Crystal record: TmNi4P2 (P42/mnm)

The starting structure is Materials Project mp-1104140.

VASP relaxed the atoms and the lattice in PBE, with PBE PAW potentials (P, Ni_pv, Tm_3), a 520 eV cutoff, Gaussian smearing of 0.1 eV and 4×4×8 k-points along the computed cell's own vectors. The spins are collinear and spin–orbit coupling is left out, so no moment has an orbital part. An atom's moment is the part within a sphere round it, so the atoms' moments needn't add up to the cell's.

Computing times, on virtual CPUs of a shared Intel Xeon server
Method | k-points | Work | Runs | Total CPU time
PBE (VASP) | 4×4×8 | 1 cell of 14 atoms, relaxed | 5 | 5 h
A total includes any relaxation, mostly from another method's geometry, and further runs for band edges, spin states, other properties or references, whose cells and meshes can differ.

The 4f electrons of Tm are frozen in the core, as in Tm³⁺, so no computed moment includes theirs. By Hund's rules the free ion has 7 μB, from spin and orbit together, and a crystal's field can lower that. The PBE formation energy is against the pure elements, each relaxed by the same method, and has no fitted corrections. In a test on known compounds, such values lay typically 0.05 eV per atom from measured enthalpies, and over 0.18 in one case of ten. It doesn't show whether the crystal is stable against other compounds.

Property | Method and value
Net spin moment of the 14-atom cell, without the 4f electrons of Tm | PBE gives 0.00 μB
Formation energy | PBE gives −0.846 eV/atom
Volume | PBE gives 12.72 Å³ per atom

In PBE the state given has no atom with a moment of 0.1 μB or more, and no gap or one of under 0.1 eV. Its spins started with sizes of 1.5 μB on Ni. The crystal was first relaxed from a start with parallel spins, and two other patterns of signs were then tried at that geometry. Both ended with much the same moments as the first. An order that wasn't tried may lie lower. The relaxation kept the symmetry of the atoms and their starting spins. Any distortions of under 0.02 Å were then averaged out.

The crystal is tetragonal, P42/mnm (No. 136), with a = 7.043 Å, c = 3.590 Å. These and the sites are of the conventional cell, and the computed one has 14 atoms.

Element | Site | Position | Spin moment in PBE, without the 4f electrons of Tm (μB)
P | 4g | 0.2206, 0.7794, 0 | 0.00
Ni | 8i | 0.0832, 0.3347, 0 | 0.00
Tm | 2b | 0, 0, 1/2 | 0.00